Nb2WVO8 (Pmmm)

The starting structure is that of NbO2 (P4_2/mnm), with 1/4 of the Nb replaced by V and 1/4 of the Nb replaced by W in one ordered arrangement.

Structure relaxed by PBEsol in the program VASP. Also run on that structure: r2SCAN (VASP) and all-electron LDA (VWN) (FLEUR). Relaxed separately: the machine-learned potential PET-OMat-S.

Computing times, on virtual CPUs of a shared server
Method | k-points | One run
PBEsol (VASP) | 12×5×5 | not given
LDA (VWN) (FLEUR) | 12×5×5 | 20 min on 8 CPUs
r2SCAN (VASP) | 12×5×5 | not given
PET-OMat-S | n/a | under 1 s on 1 CPU
One run is the wall time to compute the 12-atom cell from scratch, at fixed geometry with those k-points, plus any analysis of its bands, orbitals and charges, which differs between methods.

A machine-learned potential finds that this structure, once disturbed, distorts and gains at least 13 meV per atom. The density of states is a broadened average over interpolated bands, and can be 20% or more from the value at the Fermi level itself. PBEsol often misses the gap of magnetic compounds like this one. The spins were started parallel, and another order may lie lower.

data_Nb2WVO8
_symmetry_space_group_name_H-M 'Pmmm'
_symmetry_Int_Tables_number 47
_cell_length_a 2.88
_cell_length_b 6.77
_cell_length_c 6.861
_cell_angle_alpha 90
_cell_angle_beta 90
_cell_angle_gamma 90
loop_
_atom_site_label
_atom_site_fract_x
_atom_site_fract_y
_atom_site_fract_z
O1 0 0 0.2905
O2 0.5 0.2896 0.5
O3 0 0.5 0.2073
O4 0.5 0.2076 0
V1 0 0.5 0.5
Nb1 0 0 0
Nb2 0.5 0.5 0
W1 0.5 0 0.5

Property | Method and value
Formation energy (eV/atom) | PBEsol gives −2.417
Spin moment per atom (μB) | PBEsol gives 0.21, r2SCAN gives 0.25, LDA (VWN) gives 0.19
Volume per atom (Å³) | PBEsol gives 11.15, PET-OMat-S gives 12.05
Density of states within 0.4 eV of E_F (states/eV per atom) | PBEsol gives 0.48, r2SCAN gives 0.38, LDA (VWN) gives 0.52

It has no band gap in PBEsol, and the states at the Fermi level are mainly V d, Nb d and W d.

At 0 K, PET-OMat-S finds it unstable, with imaginary vibration at the zone centre (down to 158i cm⁻¹).